Relaxed structures: Ni4GeSi

A uniaxial stress strained Ni4GeSi along [010]. Positive strain is tensile. Indices refer to the conventional cell of the ordered crystal (Pmmn). On the hexagonal axes of the simpler crystal in which Si and Ge aren't told apart, [010] is of the type <0001>. The atoms and the rest of the lattice relaxed, so that the only stress is the imposed one.

Ni4GeSi (Pmmn), unstable to distortion according to a learned potential, relaxed in PBE (VASP):
{"group": "Pmmn", "origin": 2, "cell": {"a": 3.967, "b": 5.043, "c": 6.893}, "sites": [["Ge", "2b", 0.25, 0.75, 0.4163], ["Ni", "2a", 0.25, 0.25, 0.4087], ["Ni", "2b", 0.25, 0.75, 0.08], ["Ni", "4e", 0.25, 0.5005, 0.7591], ["Si", "2a", 0.25, 0.25, 0.0802]]}

Ni4GeSi (Pmmn), unstable to distortion according to a learned potential, relaxed in r2SCAN (VASP):
{"group": "Pmmn", "origin": 2, "cell": {"a": 3.921, "b": 4.983, "c": 6.812}, "sites": [["Ge", "2b", 0.25, 0.75, 0.4163], ["Ni", "2a", 0.25, 0.25, 0.41], ["Ni", "2b", 0.25, 0.75, 0.0806], ["Ni", "4e", 0.25, 0.5008, 0.759], ["Si", "2a", 0.25, 0.25, 0.0806]]}

Ni4GeSi (Pmmn), -1.6% uniaxial strain along [010], relaxed in PBE (VASP):
{"group": "Pmmn", "origin": 2, "cell": {"a": 3.981, "b": 4.962, "c": 6.915}, "sites": [["Ge", "2b", 0.25, 0.75, 0.4167], ["Ni", "2a", 0.25, 0.25, 0.4083], ["Ni", "2b", 0.25, 0.75, 0.0804], ["Ni", "4e", 0.25, 0.5005, 0.7591], ["Si", "2a", 0.25, 0.25, 0.0798]]}

Ni4GeSi (Pmmn), -0.8% uniaxial strain along [010], relaxed in PBE (VASP):
{"group": "Pmmn", "origin": 2, "cell": {"a": 3.974, "b": 5.002, "c": 6.904}, "sites": [["Ge", "2b", 0.25, 0.75, 0.4165], ["Ni", "2a", 0.25, 0.25, 0.4085], ["Ni", "2b", 0.25, 0.75, 0.0802], ["Ni", "4e", 0.25, 0.5005, 0.7591], ["Si", "2a", 0.25, 0.25, 0.08]]}

Ni4GeSi (Pmmn), +0.8% uniaxial strain along [010], relaxed in PBE (VASP):
{"group": "Pmmn", "origin": 2, "cell": {"a": 3.961, "b": 5.083, "c": 6.881}, "sites": [["Ge", "2b", 0.25, 0.75, 0.4163], ["Ni", "2a", 0.25, 0.25, 0.4087], ["Ni", "2b", 0.25, 0.75, 0.0799], ["Ni", "4e", 0.25, 0.5005, 0.7591], ["Si", "2a", 0.25, 0.25, 0.0802]]}

Ni4GeSi (Pmmn), +1.6% uniaxial strain along [010], relaxed in PBE (VASP):
{"group": "Pmmn", "origin": 2, "cell": {"a": 3.955, "b": 5.123, "c": 6.869}, "sites": [["Ge", "2b", 0.25, 0.75, 0.4162], ["Ni", "2a", 0.25, 0.25, 0.4088], ["Ni", "2b", 0.25, 0.75, 0.0798], ["Ni", "4e", 0.25, 0.5005, 0.7591], ["Si", "2a", 0.25, 0.25, 0.0802]]}

Ni4GeSi (Pmmn), +1.6% uniaxial strain along [010], relaxed in r2SCAN (VASP):
{"group": "Pmmn", "origin": 2, "cell": {"a": 3.909, "b": 5.062, "c": 6.788}, "sites": [["Ge", "2b", 0.25, 0.75, 0.4162], ["Ni", "2a", 0.25, 0.25, 0.4102], ["Ni", "2b", 0.25, 0.75, 0.0804], ["Ni", "4e", 0.25, 0.5009, 0.759], ["Si", "2a", 0.25, 0.25, 0.0807]]}

Ni4GeSi (Pmmn), +1.6% uniaxial strain along [010], other dimensions held, relaxed in PBE (VASP):
{"group": "Pmmn", "origin": 2, "cell": {"a": 3.967, "b": 5.123, "c": 6.893}, "sites": [["Ge", "2b", 0.25, 0.75, 0.4162], ["Ni", "2a", 0.25, 0.25, 0.4087], ["Ni", "2b", 0.25, 0.75, 0.0799], ["Ni", "4e", 0.25, 0.5006, 0.7593], ["Si", "2a", 0.25, 0.25, 0.0802]]}
